Tetragonal LaAuCdGe2 from first principles

LaAuCdGe2 was derived from LaAuAgGe2 (I-4m2) by replacing Ag by Cd.

How was it computed?
r2SCAN: meta-GGA DFT (our DFT code), gave the structure
PBEsol: plane-wave DFT (our DFT code), relaxed for itself

Computing times, on virtual CPUs of a shared AMD EPYC server
Method | k-points | One run
r2SCAN (our DFT code) | 10×10×10 | 81 s on 1 CPU
PBEsol (our DFT code) | 10×10×10 | 55 s on 1 CPU
r2SCAN+D3(BJ)-ATM (our DFT code) | 10×10×10 | 60 s on 1 CPU
r2SCAN-L (VASP) | 10×10×10 | not given
HSE06 (our DFT code) | 8×8×8 | 60 s on 8 CPUs
HSE12 (our DFT code) | 8×8×8 | 94 s on 8 CPUs
One run is the wall time to compute the 5-atom cell from scratch, at fixed geometry with those k-points, plus any analysis of its bands, orbitals and charges, which differs between methods.

The plasma energy is the unscreened one, from the bands' slopes on the Fermi surface, which was sampled on a fine grid of its own, and not on the k-mesh. It is not the plasmon's energy, which is shifted by transitions between bands. Among metals that have been measured, Drude fits to optical data mostly come within 10% of such values for simple and noble metals. They are up to about 40% lower for transition metals and their compounds, and lower still for strongly correlated ones. The mean over directions is a root mean square, and can be far from the value in any one direction: here the values in the basal plane and along c differ by a factor of up to 1.5. Spin-orbit coupling can matter with Au: in tests on metals with 5d elements, it lowered the plasma energy by 5% typically and 17% at most. The product ρλ of resistivity and mean free path follows from the Fermi surface alone, which was sampled on a fine grid of its own, and not on the k-mesh. It assumes one mean free path λ for all electrons, and gives neither ρ nor λ by itself. The smaller it is, the less resistivity a thin film's or wire's surfaces add. As a guide to real films it is rough: among metals that have been measured, fits to resistivity against thickness match it for some, and are larger for most, at times tenfold. The mean over directions is a harmonic one, and can be far from the value in any one direction: here the values in the basal plane and along c differ by a factor of up to 2.5. Spin-orbit coupling can matter with Au: in tests on W and Pt, it raised ρλ by 10 to 25%.

Where are the atoms?
The crystal is tetragonal (I-4m2). Its primitive cell in extended XYZ format, in Å:
5
Lattice="0 -4.3898 0 -4.3898 0 0 2.1949 -2.1949 -5.6542" pbc="T T T"
Ge -2.195 -2.195 -1.238
Ge 0 -4.39 -4.416
Cd 0 -2.195 -2.827
La 0 0 0
Au -2.195 -4.39 -2.827

What does the calculation predict?
Method | Formation energy (eV/atom) | Volume per atom (Å³) | Drude plasma energy (mean over directions), in eV | Resistivity times mean free path, ρλ (mean over directions), in 10⁻¹⁶ Ω m²
r2SCAN | −0.539 | 21.79 | 4.52 | 15.4
PBEsol | −0.533 | 21.11 | 4.87 | 13.4

It has no band gap in r2SCAN. It has none in HSE06 or HSE12 either.

What is known of its stability?
At 0 K, PBEsol finds an imaginary vibration in a supercell of 135 atoms, which may only come from too few k-points.